Relaxed structures: Au2CdHfSn2

Films of Au2CdHfSn2 with (11-20) faces were cut to different thicknesses. Each has the bulk's composition, and bare surfaces. Indices refer to the conventional cell of the ordered crystal (R3m). On the cubic axes of the simpler crystal in which Cd and Hf aren't told apart, (11-20) is of the type {110}. The in-plane lattice was held at the bulk's, and all atoms relaxed.

The (11-20) surface of Au2CdHfSn2 (R3m), 4.6 Å film, relaxed in PBE (VASP):
12
Lattice="8.1785 -0.0006 0 -2.5852 7.5339 0 0 0 15.2992" pbc="T T F"
Sn -1.241 3.794 6.295
Cd 1.44 1.859 6.414
Au 4.086 2.95 6.373
Sn 1.557 7.398 6.391
Au -1.346 6.571 6.599
Hf 4.211 5.679 6.94
Hf 5.503 1.912 8.36
Au -0.053 2.804 8.7
Sn 2.85 3.631 8.908
Cd 0.148 5.626 8.885
Au 2.794 6.717 8.927
Sn 0.051 0.027 9.004

The (11-20) surface of Au2CdHfSn2 (R3m), 6.9 Å film, relaxed in PBE (VASP):
18
Lattice="8.1785 -0.0006 0 -2.5852 7.5339 0 0 0 17.5983" pbc="T T F"
Cd 1.363 1.92 6.232
Sn 6.855 3.719 6.259
Sn 1.687 7.429 6.349
Au -1.343 6.531 6.51
Au 4.13 2.817 6.568
Hf 4.224 5.611 6.571
Sn 0.123 0.177 8.799
Hf 5.364 1.832 8.799
Au -0.26 2.972 8.799
Sn 2.61 3.72 8.799
Cd 0.284 5.836 8.799
Au 3.11 6.625 8.799
Au 4.13 2.817 11.031
Hf 4.224 5.611 11.027
Au -1.343 6.531 11.088
Sn 1.687 7.429 11.249
Sn 6.855 3.719 11.34
Cd 1.363 1.92 11.366

The (11-20) surface of Au2CdHfSn2 (R3m), 9.2 Å film, relaxed in PBE (VASP):
24
Lattice="8.1785 -0.0006 0 -2.5852 7.5339 0 0 0 19.8975" pbc="T T F"
Cd 1.378 1.912 6.196
Sn -1.263 3.751 6.242
Sn 1.688 7.395 6.35
Au 4.188 2.805 6.534
Au -1.363 6.552 6.471
Hf 4.191 5.625 6.687
Hf 5.478 1.865 8.709
Cd 0.188 5.749 8.692
Sn 0.007 0.085 8.753
Au -0.112 2.884 8.789
Sn 2.673 3.725 8.757
Au 2.947 6.619 8.931
Au 4.239 2.852 10.966
Sn -1.285 3.851 11.145
Au -1.405 6.651 11.109
Sn 1.381 7.492 11.14
Cd 1.48 1.982 11.206
Hf 4.186 5.632 11.188
Hf 5.483 1.858 13.21
Au -0.071 2.785 13.426
Au 2.895 6.572 13.363
Sn 2.981 3.628 13.547
Cd 0.086 5.679 13.701
Sn -2.556 7.518 13.656
